Relaxed structures from a DFT study of S on Se's site in GeSe (Pnma)

They can include metastable forms and reference structures, such as a clean host or a free molecule. Learned potentials proposed many of the starting structures, and made any amorphous part.

A periodic cell (Ge24SSe23), relaxed in r2SCAN+rVV10:
48
Lattice="0 -3.7969 -9.0978 0 -11.3908 0 -10.9665 0 -4.5489" pbc="T T T"
Se -9.317 -12.336 -11.466
Se -9.284 -8.53 -11.451
Se -9.31 -4.726 -11.46
Ge -6.848 -12.37 -10.803
Ge -6.807 -8.498 -10.84
Ge -6.845 -4.63 -10.794
Ge -1.335 -12.358 -9.602
Ge -1.327 -8.56 -9.605
Ge -1.336 -4.765 -9.606
Se -7.154 -10.426 -9.165
Se -7.157 -6.596 -9.165
S -7.226 -2.816 -9.226
Se -3.812 -12.382 -9.038
Se -3.798 -8.586 -9.032
Se -3.815 -4.784 -9.038
Ge -9.619 -10.429 -8.595
Ge -9.623 -6.634 -8.589
Ge -9.566 -2.842 -8.646
Ge -4.143 -10.494 -7.353
Ge -4.143 -6.696 -7.357
Ge -4.149 -2.895 -7.357
Se -9.279 -12.345 -6.94
Se -9.289 -8.526 -6.909
Se -9.275 -4.714 -6.936
Se -1.669 -10.465 -6.732
Se -1.669 -6.668 -6.733
Se -1.68 -2.87 -6.734
Ge -6.813 -12.301 -6.299
Ge -6.813 -8.494 -6.295
Ge -6.812 -4.692 -6.283
Ge -1.335 -12.36 -5.055
Ge -1.335 -8.561 -5.053
Ge -1.329 -4.762 -5.058
Se -7.159 -10.413 -4.628
Se -7.138 -6.608 -4.602
Se -7.159 -2.806 -4.601
Se -3.807 -12.382 -4.478
Se -3.805 -8.587 -4.479
Se -3.801 -4.791 -4.479
Ge -9.633 -10.436 -4.055
Ge -9.613 -6.635 -4.037
Ge -9.627 -2.843 -4.037
Ge -4.136 -10.493 -2.797
Ge -4.139 -6.699 -2.8
Ge -4.141 -2.903 -2.799
Se -1.659 -10.465 -2.185
Se -1.663 -6.668 -2.185
Se -1.668 -2.871 -2.184

A periodic cell (Ge24SSe23, charge -2), relaxed in r2SCAN+rVV10:
48
Lattice="0 -3.7969 -9.0978 0 -11.3908 0 -10.9665 0 -4.5489" pbc="T T T"
Se -9.381 -4.688 -11.483
Se -9.334 -12.306 -11.422
Se -9.309 -8.487 -11.436
Ge -6.821 -12.371 -10.885
Ge -6.829 -8.506 -10.821
Ge -6.867 -4.61 -10.849
Ge -1.336 -12.399 -9.559
Ge -1.373 -8.569 -9.621
Ge -1.335 -4.779 -9.609
S -7.244 -2.797 -9.273
Se -7.159 -6.57 -9.151
Se -7.137 -10.419 -9.137
Se -3.849 -8.604 -9.066
Se -3.877 -4.795 -9.098
Se -3.838 -12.411 -9.005
Ge -9.605 -2.796 -8.675
Ge -9.629 -10.41 -8.557
Ge -9.611 -6.629 -8.546
Ge -4.198 -6.671 -7.397
Ge -4.182 -10.505 -7.338
Ge -4.237 -2.922 -7.302
Se -9.29 -4.671 -6.951
Se -9.279 -12.318 -6.932
Se -9.258 -8.489 -6.824
Se -1.722 -6.707 -6.776
Se -1.709 -2.888 -6.771
Se -1.667 -10.503 -6.707
Ge -6.751 -12.289 -6.338
Ge -6.772 -8.513 -6.255
Ge -6.806 -4.693 -6.272
Ge -1.371 -8.582 -5.057
Ge -1.359 -4.767 -5.106
Ge -1.306 -12.395 -5.03
Se -7.138 -10.41 -4.58
Se -7.163 -2.788 -4.609
Se -3.826 -12.399 -4.474
Se -7.105 -6.592 -4.533
Se -3.845 -4.807 -4.504
Se -3.828 -8.607 -4.449
Ge -9.68 -10.401 -4.075
Ge -9.644 -2.814 -4.055
Ge -9.6 -6.631 -4.009
Ge -4.147 -6.687 -2.791
Ge -4.172 -2.893 -2.768
Ge -4.181 -10.529 -2.734
Se -1.636 -10.494 -2.173
Se -1.655 -6.714 -2.168
Se -1.683 -2.902 -2.235

A periodic cell (Ge48SSe47), relaxed in r2SCAN+rVV10:
96
Lattice="-10.9665 0 9.0978 10.9665 0 9.0978 0 11.3908 9.0978" pbc="T T T"
Se -1.632 0.934 2.313
Ge -1.36 2.833 4.016
S 3.788 0.961 4.45
Ge 1.419 0.956 5.025
Ge 1.36 4.748 5.076
Ge -4.127 0.93 6.296
Se 1.641 2.837 6.757
Se 1.621 6.649 6.783
Se -1.624 0.935 6.861
Se -1.623 4.731 6.863
Ge 4.137 2.854 7.349
Ge -1.361 2.831 8.566
Ge -1.359 6.631 8.566
Se -7.115 0.959 9.049
Se 3.862 4.752 9.047
Se 3.86 0.959 9.062
Se -3.864 2.831 9.137
Se 7.101 2.833 9.139
Se -3.862 6.626 9.138
Ge -9.621 0.956 9.622
Ge 1.357 0.957 9.626
Ge 1.36 4.75 9.622
Ge 1.365 8.556 9.627
Ge -4.133 0.931 10.842
Ge 6.831 0.93 10.843
Ge -4.129 4.727 10.843
Ge 6.836 4.729 10.845
Ge -4.131 8.522 10.842
Se -9.355 2.846 11.333
Se 1.62 2.856 11.331
Se 1.624 6.653 11.324
Se 1.614 10.457 11.333
Se -1.629 0.935 11.415
Se -1.628 4.729 11.414
Se -1.628 8.528 11.412
Ge -6.856 2.786 11.946
Ge 4.123 2.866 11.901
Ge -6.838 6.638 11.897
Ge 4.127 6.676 11.899
Ge 4.111 10.534 11.949
Ge -1.372 2.831 13.119
Ge -1.361 6.63 13.116
Ge -1.36 10.427 13.115
Se 3.86 0.96 13.602
Se -7.109 4.734 13.607
Se 3.857 4.767 13.601
Se -7.107 8.541 13.601
Se 3.858 8.575 13.607
Se -3.879 2.828 13.69
Se 7.105 2.832 13.688
Se -3.863 6.627 13.688
Se 7.103 6.629 13.688
Se -3.862 10.424 13.688
Ge 1.358 0.956 14.169
Ge 1.355 4.758 14.173
Ge 1.361 8.556 14.176
Ge -4.137 0.931 15.396
Ge -4.134 4.728 15.394
Ge 6.839 4.727 15.392
Ge -4.127 8.524 15.391
Ge 6.833 8.523 15.392
Se 1.619 2.856 15.873
Se 1.622 6.654 15.882
Se 1.641 10.466 15.856
Se -1.635 0.934 15.963
Se -1.629 4.732 15.962
Se -1.623 8.531 15.963
Se 9.337 8.531 15.961
Ge 4.121 2.861 16.447
Ge -6.842 6.658 16.445
Ge 4.125 6.654 16.447
Ge -6.842 10.454 16.446
Ge 4.137 10.46 16.447
Ge -1.364 2.833 17.665
Ge -1.36 6.631 17.667
Ge -1.361 10.43 17.666
Ge 9.602 10.428 17.668
Se 3.862 8.557 18.146
Se 3.86 4.752 18.156
Se -3.863 6.629 18.237
Se -7.103 8.555 18.154
Se -3.865 10.426 18.236
Se 7.099 10.424 18.236
Ge 1.361 4.749 18.724
Ge 1.361 8.554 18.723
Ge -4.13 8.524 19.939
Se 1.625 6.649 20.424
Se 1.623 10.448 20.429
Se -1.628 4.734 20.511
Se -1.629 8.532 20.513
Ge 4.126 10.449 20.999
Ge -1.361 6.633 22.216
Ge -1.373 10.429 22.219
Se -3.879 10.428 22.787
Ge 1.357 8.546 23.271
Se 1.621 10.447 24.971

A periodic cell (Ge24SSe23), relaxed in HSE06:
48
Lattice="0 -3.7969 -9.0978 0 -11.3908 0 -10.9665 0 -4.5489" pbc="T T T"
Se -9.307 -12.337 -11.467
Se -9.281 -8.53 -11.454
Se -9.302 -4.716 -11.459
Ge -6.851 -12.364 -10.797
Ge -6.817 -8.493 -10.832
Ge -6.848 -4.627 -10.787
Ge -1.34 -12.362 -9.603
Ge -1.333 -8.564 -9.61
Ge -1.34 -4.768 -9.611
Se -7.156 -10.422 -9.16
Se -7.158 -6.591 -9.156
S -7.245 -2.811 -9.225
Se -3.808 -12.388 -9.041
Se -3.798 -8.589 -9.037
Se -3.807 -4.789 -9.039
Ge -9.615 -10.428 -8.591
Ge -9.618 -6.629 -8.588
Ge -9.575 -2.837 -8.638
Ge -4.138 -10.498 -7.363
Ge -4.139 -6.7 -7.363
Ge -4.143 -2.901 -7.363
Se -9.271 -12.342 -6.94
Se -9.281 -8.522 -6.913
Se -9.268 -4.712 -6.935
Se -1.677 -10.467 -6.734
Se -1.675 -6.67 -6.736
Se -1.683 -2.872 -6.735
Ge -6.821 -12.295 -6.283
Ge -6.82 -8.493 -6.284
Ge -6.815 -4.693 -6.278
Ge -1.339 -12.362 -5.058
Ge -1.34 -8.564 -5.058
Ge -1.334 -4.767 -5.062
Se -7.16 -10.405 -4.615
Se -7.141 -6.606 -4.597
Se -7.157 -2.809 -4.599
Se -3.803 -12.388 -4.486
Se -3.802 -8.592 -4.483
Se -3.797 -4.792 -4.482
Ge -9.631 -10.433 -4.056
Ge -9.609 -6.634 -4.035
Ge -9.617 -2.835 -4.03
Ge -4.13 -10.5 -2.806
Ge -4.133 -6.701 -2.808
Ge -4.135 -2.905 -2.807
Se -1.664 -10.465 -2.185
Se -1.669 -6.672 -2.184
Se -1.672 -2.873 -2.186

A periodic cell (Ge24SSe23, charge -2), relaxed in HSE06:
48
Lattice="0 -3.7969 -9.0978 0 -11.3908 0 -10.9665 0 -4.5489" pbc="T T T"
Se -9.367 -4.684 -11.479
Se -9.334 -12.305 -11.42
Se -9.29 -8.484 -11.435
Ge -6.833 -12.374 -10.88
Ge -6.826 -8.516 -10.812
Ge -6.869 -4.605 -10.842
Ge -1.338 -12.408 -9.567
Ge -1.378 -8.57 -9.625
Ge -1.341 -4.777 -9.617
S -7.26 -2.796 -9.269
Se -7.145 -10.431 -9.132
Se -3.844 -8.606 -9.067
Se -7.152 -6.571 -9.146
Se -3.863 -4.782 -9.103
Se -3.831 -12.409 -9.015
Ge -9.608 -2.79 -8.664
Ge -9.628 -10.416 -8.555
Ge -9.597 -6.629 -8.543
Ge -4.188 -6.667 -7.405
Ge -4.179 -10.509 -7.339
Ge -4.221 -2.917 -7.31
Se -9.277 -12.321 -6.926
Se -9.278 -4.665 -6.95
Se -9.259 -8.491 -6.832
Se -1.726 -6.707 -6.769
Se -1.71 -2.893 -6.773
Se -1.676 -10.503 -6.71
Ge -6.763 -12.28 -6.334
Ge -6.785 -8.52 -6.259
Ge -6.816 -4.701 -6.256
Ge -1.372 -8.584 -5.061
Ge -1.365 -4.765 -5.106
Ge -1.308 -12.396 -5.044
Se -7.154 -10.414 -4.577
Se -7.165 -2.783 -4.604
Se -3.818 -12.391 -4.487
Se -3.824 -8.613 -4.454
Se -7.112 -6.606 -4.528
Se -3.838 -4.792 -4.511
Ge -9.681 -10.397 -4.063
Ge -9.598 -6.63 -4.003
Ge -9.633 -2.808 -4.044
Ge -4.144 -6.686 -2.803
Ge -4.165 -2.882 -2.777
Ge -4.179 -10.531 -2.738
Se -1.649 -10.495 -2.182
Se -1.67 -6.719 -2.161
Se -1.69 -2.903 -2.231

A periodic cell (Ge24SSe23), relaxed in DD-RSH-CAM:
48
Lattice="0 -3.7969 -9.0978 0 -11.3908 0 -10.9665 0 -4.5489" pbc="T T T"
Se -9.308 -12.337 -11.46
Se -9.301 -4.716 -11.451
Se -9.279 -8.53 -11.445
Ge -6.86 -12.365 -10.802
Ge -6.823 -8.492 -10.836
Ge -6.854 -4.622 -10.793
Ge -1.356 -12.364 -9.62
Ge -1.346 -8.565 -9.625
Ge -1.356 -4.771 -9.627
Se -7.167 -10.424 -9.177
Se -7.167 -6.59 -9.174
S -7.254 -2.811 -9.236
Se -3.799 -12.389 -9.023
Se -3.786 -8.59 -9.02
Se -3.799 -4.789 -9.022
Ge -9.6 -10.425 -8.575
Ge -9.603 -6.627 -8.574
Ge -9.563 -2.836 -8.624
Ge -4.129 -10.499 -7.358
Ge -4.13 -6.702 -7.358
Ge -4.134 -2.903 -7.357
Se -9.269 -12.344 -6.933
Se -9.28 -8.521 -6.904
Se -9.265 -4.712 -6.927
Se -1.677 -10.467 -6.742
Se -1.676 -6.67 -6.744
Se -1.683 -2.872 -6.744
Ge -6.827 -12.292 -6.287
Ge -6.827 -8.491 -6.289
Ge -6.821 -4.691 -6.282
Ge -1.355 -12.364 -5.074
Ge -1.355 -8.566 -5.073
Ge -1.348 -4.769 -5.078
Se -7.171 -10.404 -4.632
Se -7.153 -6.606 -4.615
Se -7.169 -2.808 -4.616
Se -3.794 -12.388 -4.468
Se -3.792 -8.591 -4.466
Se -3.787 -4.791 -4.465
Ge -9.617 -10.432 -4.041
Ge -9.596 -6.631 -4.019
Ge -9.604 -2.833 -4.015
Ge -4.123 -10.501 -2.801
Ge -4.124 -6.702 -2.804
Ge -4.128 -2.906 -2.801
Se -1.666 -10.466 -2.194
Se -1.669 -6.671 -2.193
Se -1.672 -2.873 -2.196

A periodic cell (Ge24SSe23, charge -2), relaxed in DD-RSH-CAM:
48
Lattice="0 -3.7969 -9.0978 0 -11.3908 0 -10.9665 0 -4.5489" pbc="T T T"
Se -9.361 -4.68 -11.487
Se -9.325 -12.298 -11.428
Se -9.288 -8.485 -11.442
Ge -6.843 -12.378 -10.874
Ge -6.84 -8.512 -10.809
Ge -6.881 -4.601 -10.838
Ge -1.35 -12.414 -9.569
Ge -1.384 -8.571 -9.625
Ge -1.352 -4.783 -9.623
S -7.263 -2.799 -9.268
Se -7.162 -6.569 -9.151
Se -7.151 -10.433 -9.141
Se -3.838 -8.611 -9.068
Se -3.857 -4.779 -9.096
Se -3.827 -12.405 -9.016
Ge -9.598 -2.784 -8.665
Ge -9.614 -10.414 -8.547
Ge -9.589 -6.623 -8.535
Ge -4.179 -6.672 -7.413
Ge -4.169 -10.511 -7.346
Ge -4.213 -2.915 -7.318
Se -9.27 -4.656 -6.96
Se -9.268 -12.322 -6.93
Se -9.252 -8.489 -6.839
Se -1.734 -6.705 -6.765
Se -1.719 -2.905 -6.763
Se -1.686 -10.501 -6.697
Ge -6.772 -12.281 -6.329
Ge -6.794 -8.518 -6.252
Ge -6.825 -4.699 -6.249
Ge -1.383 -8.58 -5.063
Ge -1.368 -4.774 -5.106
Ge -1.322 -12.402 -5.049
Se -7.157 -10.416 -4.58
Se -7.172 -2.781 -4.609
Se -3.812 -12.39 -4.48
Se -3.821 -8.619 -4.453
Se -7.119 -6.609 -4.529
Se -3.829 -4.783 -4.509
Ge -9.667 -10.392 -4.059
Ge -9.591 -6.625 -4.003
Ge -9.624 -2.806 -4.039
Ge -4.128 -6.687 -2.817
Ge -4.155 -2.882 -2.777
Ge -4.168 -10.534 -2.742
Se -1.655 -10.5 -2.175
Se -1.693 -2.908 -2.225
Se -1.678 -6.72 -2.147
